Relaxed structures: ScAsSe2Te2

In ScAsSe2Te2, every Sc atom was replaced by Al, Y, In or Lu. Each began in the structure of ScAsSe2Te2, and the atoms and the lattice relaxed within its symmetry.

LuAsSe2Te2 (P-6m2), unstable to distortion according to a learned potential, relaxed in PBE+D3(BJ) (VASP):
{"group": "P-6m2", "cell": {"a": 3.881, "c": 11.979}, "sites": [["As", "1c", "1/3", "2/3", 0], ["Lu", "1f", "2/3", "1/3", 0.5], ["Se", "2h", "1/3", "2/3", 0.3644], ["Te", "2i", "2/3", "1/3", 0.1553]]}
